Relaxed structures: SnMoS4

Biaxial strain was applied to SnMoS4 in the (100) plane. Positive strain is tensile. Indices refer to the conventional cell of the ordered crystal (Cm). The atoms and the rest of the lattice relaxed, so that the only stress is the imposed one.

SnMoS4 (Cm), relaxed in rVV10 (our DFT code):
{"group": "Cm", "cell": {"a": 11.777, "b": 3.442, "c": 6.425, "beta": 99.69}, "sites": [["Mo", "2a", 0.4904, 0.5, 0.6548], ["S", "2a", 0.127, 0.5, 0.8373], ["S", "2a", 0.1381, 0, 0.4244], ["S", "2a", 0.3657, 0, 0.7585], ["S", "2a", 0.3661, 0.5, 0.3217], ["Sn", "2a", 0.0117, 0.5, 0.1698]]}

SnMoS4 (Cm), +1.5% biaxial strain in the (100) plane, relaxed in rVV10 (our DFT code):
{"group": "Cm", "cell": {"a": 11.674, "b": 3.494, "c": 6.519, "beta": 99.72}, "sites": [["Mo", "2a", 0.4892, 0.5, 0.6525], ["S", "2a", 0.1262, 0.5, 0.8337], ["S", "2a", 0.139, 0, 0.4275], ["S", "2a", 0.3653, 0, 0.755], ["S", "2a", 0.3656, 0.5, 0.3254], ["Sn", "2a", 0.0138, 0.5, 0.1723]]}

SnMoS4 (Cm), +1.5% biaxial strain in the (100) plane, relaxed in r2SCAN+rVV10 (our DFT code):
{"group": "Cm", "cell": {"a": 11.793, "b": 3.426, "c": 6.287, "beta": 98.18}, "sites": [["Mo", "2a", 0.4897, 0.5, 0.6581], ["S", "2a", 0.1226, 0.5, 0.8397], ["S", "2a", 0.1359, 0, 0.4171], ["S", "2a", 0.367, 0, 0.7608], ["S", "2a", 0.371, 0.5, 0.3158], ["Sn", "2a", 0.0128, 0.5, 0.1749]]}

SnMoS4 (Cm), +1.5% biaxial strain in the (100) plane, relaxed in LDA (CP2K):
{"group": "Cm", "cell": {"a": 11.065, "b": 3.376, "c": 6.324, "beta": 100.95}, "sites": [["Mo", "2a", 0.4938, 0.5, 0.6563], ["S", "2a", 0.1343, 0.5, 0.8435], ["S", "2a", 0.1429, 0, 0.4247], ["S", "2a", 0.3593, 0.5, 0.3226], ["S", "2a", 0.3618, 0, 0.7543], ["Sn", "2a", 0.0069, 0.5, 0.1649]]}

SnMoS4 (Cm), +3% biaxial strain in the (100) plane, relaxed in rVV10 (our DFT code):
{"group": "Cm", "cell": {"a": 11.573, "b": 3.545, "c": 6.615, "beta": 99.91}, "sites": [["Mo", "2a", 0.4885, 0.5, 0.6503], ["S", "2a", 0.1258, 0.5, 0.8306], ["S", "2a", 0.1398, 0, 0.4308], ["S", "2a", 0.3645, 0.5, 0.3292], ["S", "2a", 0.3652, 0, 0.7512], ["Sn", "2a", 0.0152, 0.5, 0.1744]]}

SnMoS4 (Cm), +3% biaxial strain in the (100) plane, relaxed in r2SCAN+rVV10 (our DFT code) (doubtful: the result may have an error that comes from the set-up or the analysis):
{"group": "Cm", "cell": {"a": 11.826, "b": 3.477, "c": 6.391, "beta": 93.14}, "sites": [["Mo", "2a", 0.4828, 0.5, 0.6566], ["S", "2a", 0.1101, 0.5, 0.83], ["S", "2a", 0.14, 0, 0.4183], ["S", "2a", 0.36, 0, 0.7522], ["S", "2a", 0.3798, 0.5, 0.3154], ["Sn", "2a", 0.0263, 0.5, 0.1938]]}

SnMoS4 (Cm), +3% biaxial strain in the (100) plane, relaxed in LDA (CP2K):
{"group": "Cm", "cell": {"a": 10.975, "b": 3.426, "c": 6.418, "beta": 101.37}, "sites": [["Mo", "2a", 0.4935, 0.5, 0.6543], ["S", "2a", 0.1339, 0.5, 0.8417], ["S", "2a", 0.1437, 0, 0.4286], ["S", "2a", 0.3584, 0.5, 0.325], ["S", "2a", 0.362, 0, 0.7497], ["Sn", "2a", 0.0074, 0.5, 0.167]]}

SnMoS4 (Cm), +4.5% biaxial strain in the (100) plane, relaxed in rVV10 (our DFT code):
{"group": "Cm", "cell": {"a": 11.482, "b": 3.597, "c": 6.714, "beta": 100.41}, "sites": [["Mo", "2a", 0.4883, 0.5, 0.648], ["S", "2a", 0.1256, 0.5, 0.8285], ["S", "2a", 0.1404, 0, 0.4351], ["S", "2a", 0.363, 0.5, 0.3316], ["S", "2a", 0.3657, 0, 0.7462], ["Sn", "2a", 0.016, 0.5, 0.1769]]}

SnMoS4 (Cm), +4.5% biaxial strain in the (100) plane, relaxed in r2SCAN+rVV10 (our DFT code) (doubtful: the result may have an error that comes from the set-up or the analysis):
{"group": "Cm", "cell": {"a": 11.76, "b": 3.528, "c": 6.489, "beta": 92.31}, "sites": [["Mo", "2a", 0.4816, 0.5, 0.655], ["S", "2a", 0.1077, 0.5, 0.8279], ["S", "2a", 0.1407, 0, 0.4218], ["S", "2a", 0.3589, 0, 0.7453], ["S", "2a", 0.3809, 0.5, 0.3186], ["Sn", "2a", 0.0291, 0.5, 0.1977]]}

SnMoS4 (Cm), +4.5% biaxial strain in the (100) plane, relaxed in LDA (CP2K):
{"group": "Cm", "cell": {"a": 10.893, "b": 3.476, "c": 6.514, "beta": 101.83}, "sites": [["Mo", "2a", 0.4934, 0.5, 0.652], ["S", "2a", 0.1334, 0.5, 0.8399], ["S", "2a", 0.1447, 0, 0.4333], ["S", "2a", 0.3572, 0.5, 0.327], ["S", "2a", 0.3625, 0, 0.7444], ["Sn", "2a", 0.0078, 0.5, 0.1697]]}

SnMoS4 (Cm), +4.5% biaxial strain in the (100) plane, other dimensions held, relaxed in rVV10 (our DFT code):
{"group": "Cm", "cell": {"a": 11.796, "b": 3.597, "c": 6.714, "beta": 100.1}, "sites": [["Mo", "2a", 0.4862, 0.5, 0.6473], ["S", "2a", 0.121, 0.5, 0.8265], ["S", "2a", 0.1382, 0, 0.4368], ["S", "2a", 0.3671, 0, 0.7455], ["S", "2a", 0.3673, 0.5, 0.33], ["Sn", "2a", 0.0192, 0.5, 0.1801]]}

SnMoS4 (Cm), +4.5% biaxial strain in the (100) plane, other dimensions held, relaxed in r2SCAN+rVV10 (our DFT code):
{"group": "Cm", "cell": {"a": 11.939, "b": 3.528, "c": 6.474, "beta": 99.39}, "sites": [["Mo", "2a", 0.4869, 0.5, 0.6528], ["S", "2a", 0.1176, 0.5, 0.8403], ["S", "2a", 0.1349, 0, 0.4314], ["S", "2a", 0.3684, 0, 0.7434], ["S", "2a", 0.3735, 0.5, 0.3148], ["Sn", "2a", 0.0177, 0.5, 0.1838]]}

SnMoS4 (Cm), +4.5% biaxial strain in the (100) plane, other dimensions held, relaxed in LDA (CP2K):
{"group": "Cm", "cell": {"a": 11.182, "b": 3.476, "c": 6.513, "beta": 100.99}, "sites": [["Mo", "2a", 0.4903, 0.5, 0.6506], ["S", "2a", 0.1276, 0.5, 0.8352], ["S", "2a", 0.1429, 0, 0.4345], ["S", "2a", 0.362, 0.5, 0.3256], ["S", "2a", 0.3632, 0, 0.7451], ["Sn", "2a", 0.013, 0.5, 0.1754]]}
